Relaxed structures: Ti3Ga

One point defect at a time was put into Ti3Ga: Ga-on-Ti antisite; Ga vacancy; H interstitial. The perfect cell has 32 atoms. Its lattice was held, and the atoms relaxed.

Ti3Ga (Pm-3n), relaxed in r2SCAN:
{"group": "Pm-3n", "cell": {"a": 5.055}, "sites": [["Ga", "2a", 0, 0, 0], ["Ti", "6d", 0, 0.25, 0.5]]}

Ti3Ga (Pm-3n), relaxed in PBEsol:
{"group": "Pm-3n", "cell": {"a": 5.006}, "sites": [["Ga", "2a", 0, 0, 0], ["Ti", "6d", 0, 0.25, 0.5]]}

Ti3Ga (Pm-3n), relaxed in r2SCAN+SOC:
{"group": "Pm-3n", "cell": {"a": 5.055}, "sites": [["Ga", "2a", 0, 0, 0], ["Ti", "6d", 0, 0.25, 0.5]]}

A neutral Ga-on-Ti antisite in Ti3Ga (Pm-3n), 32-atom cell, relaxed in r2SCAN:
{"group": "I-4m2", "cell": {"a": 10.109, "c": 10.109}, "sites": [["Ga", "2d", 0, 0.5, 0.75], ["Ga", "8i", 0, 0.2473, 0.8799], ["Ga", "8i", 0, 0.2496, 0.3746], ["Ti", "2a", 0, 0, 0], ["Ti", "2b", 0, 0, 0.5], ["Ti", "2c", 0, 0.5, 0.25], ["Ti", "4e", 0, 0, 0.2492], ["Ti", "4f", 0, 0.5, 0.0053], ["Ti", "16j", 0.1232, 0.251, 0.6255], ["Ti", "16j", 0.1268, 0.25, 0.124]]}

A neutral Ga-on-Ti antisite in Ti3Ga (Pm-3n), 32-atom cell, relaxed in PBEsol:
{"group": "I-4m2", "cell": {"a": 10.011, "c": 10.011}, "sites": [["Ga", "2d", 0, 0.5, 0.75], ["Ga", "8i", 0, 0.2479, 0.8796], ["Ga", "8i", 0, 0.2494, 0.3744], ["Ti", "2a", 0, 0, 0], ["Ti", "2b", 0, 0, 0.5], ["Ti", "2c", 0, 0.5, 0.25], ["Ti", "4e", 0, 0, 0.2489], ["Ti", "4f", 0, 0.5, 0.0072], ["Ti", "16j", 0.1233, 0.251, 0.6253], ["Ti", "16j", 0.1267, 0.2498, 0.1241]]}

A neutral Ga-on-Ti antisite in Ti3Ga (Pm-3n), 32-atom cell, relaxed in r2SCAN+SOC:
{"group": "I-4m2", "cell": {"a": 10.109, "c": 10.109}, "sites": [["Ga", "2d", 0, 0.5, 0.75], ["Ga", "8i", 0, 0.2473, 0.8799], ["Ga", "8i", 0, 0.2496, 0.3746], ["Ti", "2a", 0, 0, 0], ["Ti", "2b", 0, 0, 0.5], ["Ti", "2c", 0, 0.5, 0.25], ["Ti", "4e", 0, 0, 0.2491], ["Ti", "4f", 0, 0.5, 0.0052], ["Ti", "16j", 0.1232, 0.251, 0.6255], ["Ti", "16j", 0.1268, 0.25, 0.124]]}

A neutral Ga vacancy in Ti3Ga (Pm-3n), 32-atom cell, relaxed in r2SCAN:
{"group": "Im-3", "cell": {"a": 10.109}, "sites": [["Ga", "6b", 0, 0, 0.5], ["Ga", "8c", 0.25, 0.25, 0.25], ["Ti", "24g", 0, 0.124, 0.251], ["Ti", "24g", 0, 0.3736, 0.2516]]}

A neutral Ga vacancy in Ti3Ga (Pm-3n), 32-atom cell, relaxed in PBEsol:
{"group": "Im-3", "cell": {"a": 10.011}, "sites": [["Ga", "6b", 0, 0, 0.5], ["Ga", "8c", 0.25, 0.25, 0.25], ["Ti", "24g", 0, 0.1241, 0.25], ["Ti", "24g", 0, 0.3738, 0.2515]]}

A neutral Ga vacancy in Ti3Ga (Pm-3n), 32-atom cell, relaxed in r2SCAN+SOC:
{"group": "Im-3", "cell": {"a": 10.109}, "sites": [["Ga", "6b", 0, 0, 0.5], ["Ga", "8c", 0.25, 0.25, 0.25], ["Ti", "24g", 0, 0.124, 0.251], ["Ti", "24g", 0, 0.3736, 0.2516]]}

A neutral H interstitial in Ti3Ga (Pm-3n), 32-atom cell, relaxed in r2SCAN:
{"group": "I-4m2", "cell": {"a": 10.109, "c": 10.109}, "sites": [["Ga", "8i", 0, 0.2495, 0.8743], ["Ga", "8i", 0, 0.2496, 0.3747], ["H", "2c", 0, 0.5, 0.25], ["Ti", "8g", 0.2493, 0.2493, 0], ["Ti", "8h", 0.2491, 0.2509, 0.75], ["Ti", "8i", 0, 0.1228, 0.1256], ["Ti", "8i", 0, 0.1256, 0.6242], ["Ti", "8i", 0, 0.3708, 0.1204], ["Ti", "8i", 0, 0.3755, 0.6245]]}

A neutral H interstitial in Ti3Ga (Pm-3n), 32-atom cell, relaxed in PBEsol:
{"group": "I-4m2", "cell": {"a": 10.011, "c": 10.011}, "sites": [["Ga", "8i", 0, 0.2495, 0.8741], ["Ga", "8i", 0, 0.25, 0.3744], ["H", "2c", 0, 0.5, 0.25], ["Ti", "8g", 0.2492, 0.2492, 0], ["Ti", "8h", 0.2492, 0.2508, 0.75], ["Ti", "8i", 0, 0.1225, 0.1257], ["Ti", "8i", 0, 0.1258, 0.624], ["Ti", "8i", 0, 0.3701, 0.1201], ["Ti", "8i", 0, 0.3757, 0.6243]]}

A neutral H interstitial in Ti3Ga (Pm-3n), 32-atom cell, relaxed in r2SCAN+SOC:
{"group": "I-4m2", "cell": {"a": 10.109, "c": 10.109}, "sites": [["Ga", "8i", 0, 0.2495, 0.8743], ["Ga", "8i", 0, 0.2496, 0.3747], ["H", "2c", 0, 0.5, 0.25], ["Ti", "8g", 0.2493, 0.2493, 0], ["Ti", "8h", 0.2491, 0.2509, 0.75], ["Ti", "8i", 0, 0.1228, 0.1256], ["Ti", "8i", 0, 0.1256, 0.6242], ["Ti", "8i", 0, 0.3708, 0.1204], ["Ti", "8i", 0, 0.3755, 0.6245]]}
